Relaxed structures: Zr4GaSiC2

In Zr4GaSiC2, every Ga atom was replaced by Al or In. Each began in the structure of Zr4GaSiC2, and the atoms and the lattice relaxed within its symmetry.

Zr4GaSiC2 (P-6m2), relaxed in WC (GPAW):
{"group": "P-6m2", "cell": {"a": 3.294, "c": 13.785}, "sites": [["C", "2h", "1/3", "2/3", 0.2542], ["Ga", "1e", "2/3", "1/3", 0], ["Si", "1b", 0, 0, 0.5], ["Zr", "2g", 0, 0, 0.1636], ["Zr", "2i", "2/3", "1/3", 0.3473]]}

Zr4GaSiC2 (P-6m2), relaxed in r2SCAN-L (VASP):
{"group": "P-6m2", "cell": {"a": 3.336, "c": 13.779}, "sites": [["C", "2h", "1/3", "2/3", 0.2545], ["Ga", "1e", "2/3", "1/3", 0], ["Si", "1b", 0, 0, 0.5], ["Zr", "2g", 0, 0, 0.1631], ["Zr", "2i", "2/3", "1/3", 0.3483]]}

Zr4AlSiC2 (P-6m2), relaxed in PBEsol (VASP):
{"group": "P-6m2", "cell": {"a": 3.29, "c": 14.003}, "sites": [["Al", "1e", "2/3", "1/3", 0], ["C", "2h", "1/3", "2/3", 0.2578], ["Si", "1b", 0, 0, 0.5], ["Zr", "2g", 0, 0, 0.1683], ["Zr", "2i", "2/3", "1/3", 0.3494]]}

Zr4AlSiC2 (P-6m2), relaxed in WC (GPAW):
{"group": "P-6m2", "cell": {"a": 3.288, "c": 13.999}, "sites": [["Al", "1e", "2/3", "1/3", 0], ["C", "2h", "1/3", "2/3", 0.2578], ["Si", "1b", 0, 0, 0.5], ["Zr", "2g", 0, 0, 0.1682], ["Zr", "2i", "2/3", "1/3", 0.3493]]}

Zr4AlSiC2 (P-6m2), relaxed in r2SCAN-L (VASP):
{"group": "P-6m2", "cell": {"a": 3.328, "c": 13.976}, "sites": [["Al", "1e", "2/3", "1/3", 0], ["C", "2h", "1/3", "2/3", 0.2578], ["Si", "1b", 0, 0, 0.5], ["Zr", "2g", 0, 0, 0.167], ["Zr", "2i", "2/3", "1/3", 0.3499]]}

Zr4InSiC2 (P-6m2), relaxed in WC (GPAW):
{"group": "P-6m2", "cell": {"a": 3.309, "c": 14.201}, "sites": [["C", "2h", "1/3", "2/3", 0.2618], ["In", "1e", "2/3", "1/3", 0], ["Si", "1b", 0, 0, 0.5], ["Zr", "2g", 0, 0, 0.1754], ["Zr", "2i", "2/3", "1/3", 0.3522]]}

Zr4InSiC2 (P-6m2), relaxed in r2SCAN-L (VASP):
{"group": "P-6m2", "cell": {"a": 3.351, "c": 14.257}, "sites": [["C", "2h", "1/3", "2/3", 0.2629], ["In", "1e", "2/3", "1/3", 0], ["Si", "1b", 0, 0, 0.5], ["Zr", "2g", 0, 0, 0.1764], ["Zr", "2i", "2/3", "1/3", 0.3535]]}

Zr4AlSiC2 (P-6m2), held on the lattice of Zr4GaSiC2, relaxed in r2SCAN (VASP):
{"group": "P-6m2", "cell": {"a": 3.333, "c": 13.814}, "sites": [["Al", "1e", "2/3", "1/3", 0], ["C", "2h", "1/3", "2/3", 0.2576], ["Si", "1b", 0, 0, 0.5], ["Zr", "2g", 0, 0, 0.1666], ["Zr", "2i", "2/3", "1/3", 0.35]]}

Zr4AlSiC2 (P-6m2), held on the lattice of Zr4GaSiC2, relaxed in PBEsol (VASP):
{"group": "P-6m2", "cell": {"a": 3.296, "c": 13.782}, "sites": [["Al", "1e", "2/3", "1/3", 0], ["C", "2h", "1/3", "2/3", 0.2574], ["Si", "1b", 0, 0, 0.5], ["Zr", "2g", 0, 0, 0.1671], ["Zr", "2i", "2/3", "1/3", 0.3497]]}

Zr4AlSiC2 (P-6m2), held on the lattice of Zr4GaSiC2, relaxed in WC (GPAW):
{"group": "P-6m2", "cell": {"a": 3.294, "c": 13.785}, "sites": [["Al", "1e", "2/3", "1/3", 0], ["C", "2h", "1/3", "2/3", 0.2575], ["Si", "1b", 0, 0, 0.5], ["Zr", "2g", 0, 0, 0.1671], ["Zr", "2i", "2/3", "1/3", 0.3496]]}

Zr4AlSiC2 (P-6m2), held on the lattice of Zr4GaSiC2, relaxed in r2SCAN-L (VASP):
{"group": "P-6m2", "cell": {"a": 3.336, "c": 13.78}, "sites": [["Al", "1e", "2/3", "1/3", 0], ["C", "2h", "1/3", "2/3", 0.2575], ["Si", "1b", 0, 0, 0.5], ["Zr", "2g", 0, 0, 0.1659], ["Zr", "2i", "2/3", "1/3", 0.3503]]}
